Relaxed structures: LiGaSe2

The Li and Ga atoms of LiGaSe2 were arranged in different patterns on the sites that they share. All patterns used one cell of 16 atoms with 8 of these sites, and the atoms and the lattice relaxed.

LiGaSe2 (R3m), relaxed in PBEsol (GPAW):
{"group": "R3m", "cell": {"a": 3.998, "c": 20.054}, "sites": [["Ga", "3a", 0, 0, 0.4896], ["Li", "3a", 0, 0, 0.0087], ["Se", "3a", 0, 0, 0.3752], ["Se", "3a", 0, 0, 0.8764]]}

LiGaSe2 (P-4m2), Pm order with 67% unlike pairs, relaxed in PBEsol (GPAW):
{"group": "P-4m2", "cell": {"a": 3.903, "c": 6.04}, "sites": [["Ga", "1b", 0.5, 0.5, 0], ["Li", "1d", 0, 0, 0.5], ["Se", "2g", 0, 0.5, 0.2407]]}

LiGaSe2 (R3m), Pm order with 50% unlike pairs, relaxed in PBEsol (GPAW):
{"group": "R3m", "cell": {"a": 3.998, "c": 20.057}, "sites": [["Ga", "3a", 0, 0, 0.4896], ["Li", "3a", 0, 0, 0.0087], ["Se", "3a", 0, 0, 0.3752], ["Se", "3a", 0, 0, 0.8764]]}
